Relaxed structures: MnFeGe

Hydrostatic pressure was applied to MnFeGe. The atoms and the lattice relaxed at each pressure.

MnFeGe (Pmmn), spin-polarized, relaxed in r2SCAN:
{"group": "Pmmn", "origin": 2, "cell": {"a": 3.127, "b": 3.886, "c": 6.593}, "sites": [["Fe", "2b", 0.25, 0.75, 0.4814], ["Ge", "2a", 0.25, 0.25, 0.2348], ["Mn", "2a", 0.25, 0.25, 0.8582]]}

MnFeGe (Pmmn), at 2 GPa, spin-polarized, relaxed in r2SCAN:
{"group": "Pmmn", "origin": 2, "cell": {"a": 3.103, "b": 3.868, "c": 6.568}, "sites": [["Fe", "2b", 0.25, 0.75, 0.4812], ["Ge", "2a", 0.25, 0.25, 0.2343], ["Mn", "2a", 0.25, 0.25, 0.8592]]}

MnFeGe (Pmmn), at 2 GPa, spin-polarized, relaxed in PBEsol:
{"group": "Pmmn", "origin": 2, "cell": {"a": 3.105, "b": 3.746, "c": 6.421}, "sites": [["Fe", "2b", 0.25, 0.75, 0.4844], ["Ge", "2a", 0.25, 0.25, 0.2307], ["Mn", "2a", 0.25, 0.25, 0.8568]]}

MnFeGe (Pmmn), at 4 GPa, spin-polarized, relaxed in r2SCAN:
{"group": "Pmmn", "origin": 2, "cell": {"a": 3.085, "b": 3.854, "c": 6.543}, "sites": [["Fe", "2b", 0.25, 0.75, 0.481], ["Ge", "2a", 0.25, 0.25, 0.2338], ["Mn", "2a", 0.25, 0.25, 0.8595]]}

MnFeGe (Pmmn), at 4 GPa, spin-polarized, relaxed in PBEsol:
{"group": "Pmmn", "origin": 2, "cell": {"a": 3.08, "b": 3.742, "c": 6.405}, "sites": [["Fe", "2b", 0.25, 0.75, 0.4838], ["Ge", "2a", 0.25, 0.25, 0.2303], ["Mn", "2a", 0.25, 0.25, 0.8571]]}

MnFeGe (Pmmn), at 4 GPa, spin-polarized, relaxed in HSE06 (doubtful):
{"group": "Pmmn", "origin": 2, "cell": {"a": 3.342, "b": 3.952, "c": 6.653}, "sites": [["Fe", "2b", 0.25, 0.75, 0.4867], ["Ge", "2a", 0.25, 0.25, 0.2327], ["Mn", "2a", 0.25, 0.25, 0.8409]]}

MnFeGe (Pmmn), at 6 GPa, spin-polarized, relaxed in r2SCAN:
{"group": "Pmmn", "origin": 2, "cell": {"a": 3.069, "b": 3.84, "c": 6.519}, "sites": [["Fe", "2b", 0.25, 0.75, 0.4809], ["Ge", "2a", 0.25, 0.25, 0.2333], ["Mn", "2a", 0.25, 0.25, 0.8598]]}

MnFeGe (Pmmn), at 6 GPa, spin-polarized, relaxed in PBEsol:
{"group": "Pmmn", "origin": 2, "cell": {"a": 3.05, "b": 3.746, "c": 6.392}, "sites": [["Fe", "2b", 0.25, 0.75, 0.4829], ["Ge", "2a", 0.25, 0.25, 0.2301], ["Mn", "2a", 0.25, 0.25, 0.8574]]}

MnFeGe (Pmmn), at 6 GPa, spin-polarized, relaxed in HSE06:
{"group": "Pmmn", "origin": 2, "cell": {"a": 3.239, "b": 3.925, "c": 6.648}, "sites": [["Fe", "2b", 0.25, 0.75, 0.483], ["Ge", "2a", 0.25, 0.25, 0.2341], ["Mn", "2a", 0.25, 0.25, 0.847]]}

MnFeGe (Pmmn), at 8 GPa, spin-polarized, relaxed in r2SCAN:
{"group": "Pmmn", "origin": 2, "cell": {"a": 3.052, "b": 3.828, "c": 6.499}, "sites": [["Fe", "2b", 0.25, 0.75, 0.4806], ["Ge", "2a", 0.25, 0.25, 0.2329], ["Mn", "2a", 0.25, 0.25, 0.8601]]}

MnFeGe (Pmmn), at 8 GPa, spin-polarized, relaxed in PBEsol:
{"group": "Pmmn", "origin": 2, "cell": {"a": 3.024, "b": 3.745, "c": 6.376}, "sites": [["Fe", "2b", 0.25, 0.75, 0.4822], ["Ge", "2a", 0.25, 0.25, 0.2297], ["Mn", "2a", 0.25, 0.25, 0.8575]]}

MnFeGe (Pmmn), at 8 GPa, spin-polarized, relaxed in HSE06:
{"group": "Pmmn", "origin": 2, "cell": {"a": 3.175, "b": 3.927, "c": 6.618}, "sites": [["Fe", "2b", 0.25, 0.75, 0.4809], ["Ge", "2a", 0.25, 0.25, 0.2342], ["Mn", "2a", 0.25, 0.25, 0.8497]]}
